Monoclinic SnCd5SeTe5 from first principles

This crystal was built from SnGe5SeTe5 (Pm; itself made from GeTe by substitution) by replacing Ge by Cd.

We optimised the atoms and lattice with plane-wave r2SCAN in VASP, keeping the symmetry. We then ran G0W0@r2SCAN (VASP) on the result.

Computing times, on virtual CPUs of a shared Intel Xeon server
Method | k-points | One run
r2SCAN (VASP) | 5×8×3 | not given
r2SCAN (GPAW) | 5×8×3 | 11 min on 8 CPUs
HSE06 (VASP) | 3×5×2 | not given
G0W0@r2SCAN (VASP) | 2×4×2 | not given
One run is the wall time to compute the 12-atom cell from scratch, at fixed geometry with those k-points, plus any analysis of its bands, orbitals and charges, which differs between methods.

An atom moved by 1.1 Å as the cell relaxed, so its bonds may not be those that it was built with. The cell's proportions changed by 25% as it relaxed. A machine-learned potential finds that this structure, once disturbed, distorts and gains at least 64 meV per atom. The G0W0@r2SCAN k-mesh misses a band edge, which was reached by a step of 0.21 eV along the r2SCAN bands. Spin-orbit coupling is left out of the properties listed below, though the crystal holds Te.

data_SnCd5SeTe5
_symmetry_space_group_name_H-M 'Pm'
_symmetry_Int_Tables_number 6
_cell_length_a 7.82
_cell_length_b 4.392
_cell_length_c 11.654
_cell_angle_alpha 90
_cell_angle_beta 104.62
_cell_angle_gamma 90
loop_
_atom_site_label
_atom_site_fract_x
_atom_site_fract_y
_atom_site_fract_z
Cd1 0.0446 0 0.0254
Cd2 0.6761 0 0.3816
Cd3 0.2005 0 0.6909
Cd4 0.5502 0.5 0.0261
Cd5 0.7235 0.5 0.7375
Se1 0.9056 0.5 0.1023
Sn1 0.2025 0.5 0.3147
Te1 0.4256 0 0.1451
Te2 0.0568 0 0.4392
Te3 0.5579 0 0.8256
Te4 0.5673 0.5 0.4938
Te5 0.0895 0.5 0.8178

Property | Method and value
Band gap (eV) | r2SCAN gives 0.51, G0W0@r2SCAN gives 0.84
Formation energy (eV/atom) | r2SCAN gives −0.426
Volume per atom (Å³) | r2SCAN gives 32.27
Harmonic-mean electron mass (m_e) | r2SCAN gives 0.318

In r2SCAN the gap is indirect; the valence edge is mainly Te p and Sn s. PBEsol in the program VASP disagrees on the band gap, giving 0.05 eV.

At 0 K, the machine-learned potential PET-OMat-S finds it unstable, with imaginary vibration at the zone centre (down to 34i cm⁻¹).